FeRh4 (I4/m)

This crystal was derived from FeIr4 (I4/m) by replacing Ir by Rh.

The DFT code relaxed the cell in r2SCAN, with the DFT code's soft PAW datasets, plane waves to 500 eV, Gaussian smearing of 0.1 eV. A copy was also relaxed with the hybrid HSE06 and PBEsol.

Computing times, on virtual CPUs of a shared AMD EPYC server
Method | k-points | One run
r2SCAN | 12×12×12 | 1.8 min on 2 CPUs
PBEsol | 12×12×12 | 1.7 min on 1 CPU
r2SCAN (second run) | 12×12×12 | 1.8 min on 1 CPU
HSE06 | 10×10×10 | 59 s on 16 CPUs
HISS | 10×10×10 | 68 s on 16 CPUs
PBEsol+DMFT (w2dynamics) | 10×10×10 | not given
One run is the wall time to compute the 5-atom cell from scratch, at fixed geometry with those k-points, plus any analysis of its bands, orbitals and charges, which differs between methods. DMFT's k-points and times are for primitive cells, which can have fewer atoms, and one run covers its bands and all the iterations of its loop.

r2SCAN tends to overstate a metal's moments. HSE06 tends to make a metal's bands too wide and its moments too large, so a GGA is often nearer to measurement. Bulk FeRh4 was computed with parallel spins. At its relaxed geometry under PBEsol, the lower of two antiparallel starts ends about 75 meV per magnetic atom lower, so the moment, gap and stability given are not the ground state's. That test may not hold for r2SCAN, which finds much larger moments.

Property | Method and value
Formation energy (eV/atom) | r2SCAN gives −0.061, HSE06 gives −0.172, PBEsol gives −0.010
Spin moment per atom (μB) | r2SCAN gives 0.84, HSE06 gives 0.99, PBEsol gives 0.61
Volume per atom (Å³) | r2SCAN gives 13.55, HSE06 gives 13.52, PBEsol gives 13.16
Bulk modulus (GPa) | PBEsol gives 257

It has no band gap in r2SCAN, and the states at the Fermi level are mainly Rh d. It has none in HSE06 or HISS either. The hybrid HISS in a DFT program disagrees on the spin moment per atom, giving 1.69 μB. Dynamical mean-field theory (PBEsol+DMFT in w2dynamics; U = 6.6 eV and J = 0.82 eV on Fe d; U = 4.5 eV and J = 0.67 eV on Rh d) describes the paramagnet at 600 K. Such results depend on U and J. The paramagnet is a bad metal, in which d electrons of Fe scatter too strongly to form quasiparticles, so it has no mass enhancement. It has unscreened d moments of up to 2.5 μB.

A sample of this composition has been made, with a cell that fits Fm-3m (Baba et al., 2021).

At 0 K, r2SCAN finds no imaginary vibration at the zone centre.

The crystal is tetragonal (I4/m). Its primitive cell in POSCAR format:
FeRh4
1.0
-2.9851 2.9851 1.9011
2.9851 -2.9851 1.9011
2.9851 2.9851 -1.9011
Fe Rh
1 4
Direct
0 0 0
0.1992 0.3972 0.5964
0.8008 0.6028 0.4036
0.6028 0.1992 0.8021
0.3972 0.8008 0.1979